Crystal record: CdV2B2O7 (R-3c)

The starting structure is that of CaAl2B2O7 (R-3c), with Al replaced by V, and Ca replaced by Cd.

VASP relaxed the atoms and the lattice in PBE+U, with PBE PAW potentials (B, O, V_pv, Cd), a 520 eV cutoff, Gaussian smearing of 0.05 eV, U = 3.25 eV on V d and 5×5×5 k-points along the computed cell's own vectors. r2SCAN was run once at that geometry, with no U, from the same starting spins. The spins are collinear and spin–orbit coupling is left out, so no moment has an orbital part. An atom's moment is the part within a sphere round it, so the atoms' moments needn't add up to the cell's. In a test, such moments on V to Ni lay typically 0.2 to 0.4 μB from measured ordered moments. In a test, a search of spin orders like the one below ended with antiparallel spins for three in four known antiferromagnets, and with parallel ones for seven in eight ferromagnets.

Computing times, on virtual CPUs of a shared Intel Xeon server
Method | k-points | Work | Runs | Total CPU time
PBE+U (VASP) | 5×5×5 | 1 cell of 24 atoms, relaxed | 6 | 3.3 h
r2SCAN (VASP) | 5×5×5 | 1 cell of 24 atoms, fixed geometry | 1 | 76 min
A total includes any relaxation, mostly from another method's geometry, and further runs for band edges, spin states, other properties or references, whose cells and meshes can differ.

The PBE+U formation energy is against the pure elements, each relaxed by the same method but with no U on V. It includes the fitted corrections of Wang et al. (2021) that the Materials Project uses: −0.687 eV for each O and −1.700 eV for each V. In a test on known compounds, such values lay typically 0.05 eV per atom from measured enthalpies, and over 0.18 in one case of ten. It doesn't show whether the crystal is stable against other compounds.

The crystal is trigonal (R-3c). Its 24-atom cell in extended XYZ format, in Å:
24
Lattice="2.4993 4.3289 0 -2.4993 4.3289 0 0 -2.8859 16.3572" pbc="T T T"
B 0 2.886 1.45
B 0 0 6.728
B 0 2.886 14.907
B 0 5.772 9.629
O -1.114 1.404 9.621
O 0.659 4.105 1.442
O -0.659 1.667 14.915
O 0.726 1.18 6.736
O 1.114 4.368 6.736
O 1.84 2.662 9.621
O -1.385 2.847 1.442
O 1.385 2.925 14.915
O 0.726 1.706 1.442
O -1.84 3.11 6.736
O -0.726 4.592 9.621
O 0 5.772 4.089
O -0.726 4.066 14.915
O 0 0 12.268
V 0 5.772 2.256
V 0 0 10.435
V 0 0 14.101
V 0 5.772 5.922
Cd 0 0 0
Cd 0 2.886 8.179

Spin moments in μB, in the same order of atoms:
PBE+U: 0.02 −0.02 −0.02 0.02 −0.01 −0.01 0.01 0.01 0.01 −0.01 −0.01 0.01 −0.01 0.01 −0.01 0.00 0.01 0.00 1.88 1.88 −1.88 −1.88 0.00 0.00
r2SCAN: 0.02 −0.02 −0.02 0.02 0.00 0.00 0.00 0.00 0.00 0.00 0.00 0.00 0.00 0.00 0.00 0.00 0.00 0.00 1.81 1.81 −1.81 −1.81 0.00 0.00

Property | Method and value
Net spin moment of the 24-atom cell | PBE+U gives 0.00 μB, r2SCAN gives 0.00 μB
Formation energy | PBE+U gives −2.426 eV/atom
Volume | PBE+U gives 14.75 Å³ per atom

In PBE+U the state given has antiparallel spins that cancel, and a gap at the computed k-points. Its spins started with sizes of 3 μB on V. The crystal was first relaxed from a start with parallel spins, and two other patterns of signs were then tried at that geometry. The lower lay 6 meV per atom of V below the first state, so it was relaxed in its turn and is the one given. The first had parallel spins, with a net moment of 8.00 μB for this cell. So small a difference leaves the true order open. The relaxation kept the symmetry of the atoms and their starting spins. Any distortions of under 0.02 Å were then averaged out.